Orthorhombic MnPt2Al from first principles

The starting structure is a calculated one from the Alexandria database (agm003163705).

We optimised the atoms and lattice with plane-wave PBEsol in VASP, keeping the symmetry. For comparison we relaxed it with the hybrid HSE06 (our DFT code), the machine-learned potential PET-OMat-S and r2SCAN (our DFT code).

Computing times, on virtual CPUs of a shared AMD EPYC server
Method | k-points | One run
PBEsol (VASP) | 9×9×14 | not given
r2SCAN (our DFT code) | 9×9×14 | 46 s on 1 CPU
HSE06 (our DFT code) | 7×7×11 | 49 s on 6 CPUs
RPA@PBEsol (VASP) | n/a | not given
PET-OMat-S | n/a | under 1 s on 1 CPU
PBEsol+DMFT (w2dynamics) | 18×12×12 | not given
One run is the wall time to compute the 4-atom cell from scratch, at fixed geometry with those k-points, plus any analysis of its bands, orbitals and charges, which differs between methods. The RPA's time for a cell covers about twenty starts of its program, on the primitive cell and several k-meshes, which count as one run. DMFT's k-points and times are for primitive cells, which can have fewer atoms, and one run covers its bands and all the iterations of its loop.

The formation energy's elemental references include antiferromagnetic fcc Mn. HSE06 tends to make a metal's bands too wide and its moments too large, so a GGA is often nearer to measurement. The density of states is a broadened average over interpolated bands, and can be 20% or more from the value at the Fermi level itself. Bulk MnPt2Al was computed with parallel spins. At its relaxed geometry under PBEsol, the lower of two antiparallel starts ends about 55 meV per magnetic atom lower, so the moment, gap and stability given are not the ground state's.

Orthorhombic, Cmmm (No. 65), with a = 5.620 Å, b = 7.115 Å, c = 2.842 Å
Al 2d (0, 0, 1/2)
Mn 2c (0, 1/2, 1/2)
Pt 4e (1/4, 1/4, 0)

Formation energy (eV/atom): PBEsol gives −0.652, HSE06 gives −0.981, PET-OMat-S gives −0.704, r2SCAN gives −0.869
Spin moment per atom (μB): PBEsol gives 1.02, HSE06 gives 1.16, r2SCAN gives 1.11
Volume per atom (Å³): PBEsol gives 14.21, HSE06 gives 14.75, PET-OMat-S gives 14.75, r2SCAN gives 14.60
Bulk modulus (GPa): PBEsol gives 196, HSE06 gives 182, PET-OMat-S gives 150, r2SCAN gives 193
Density of states at E_F (states/eV per atom): PBEsol gives 0.43, HSE06 gives 0.20, r2SCAN gives 0.26
Shear modulus (GPa): PBEsol gives 86, HSE06 gives 86, PET-OMat-S gives 70, r2SCAN gives 84

It has no band gap in PBEsol, and the states at the Fermi level are mainly Mn d and Pt d. It has none in HSE06 either. Dynamical mean-field theory (PBEsol+DMFT in w2dynamics; U = 6 eV and J = 0.76 eV on Mn d) describes the paramagnet at 600 K. Such results depend on U and J. The paramagnet is a bad metal, in which d electrons of Mn scatter too strongly to form quasiparticles, so it has no mass enhancement. It has unscreened d moments of up to 3.7 μB.

At 0 K, PBEsol finds no imaginary vibration at the zone centre. The RPA's numerical error is about 5 meV per atom in a crystal with a clear gap and 15 in one without (40 in a magnetic metal), or at times three times that, so it doesn't resolve smaller differences. Its formation energies count from magnetic elements whose own energies can be 0.1 to 0.2 eV per atom off. In RPA@PBEsol (VASP), at the PBEsol geometry and so with some strain energy, this crystal's formation energy from the elements is −0.787 eV/atom.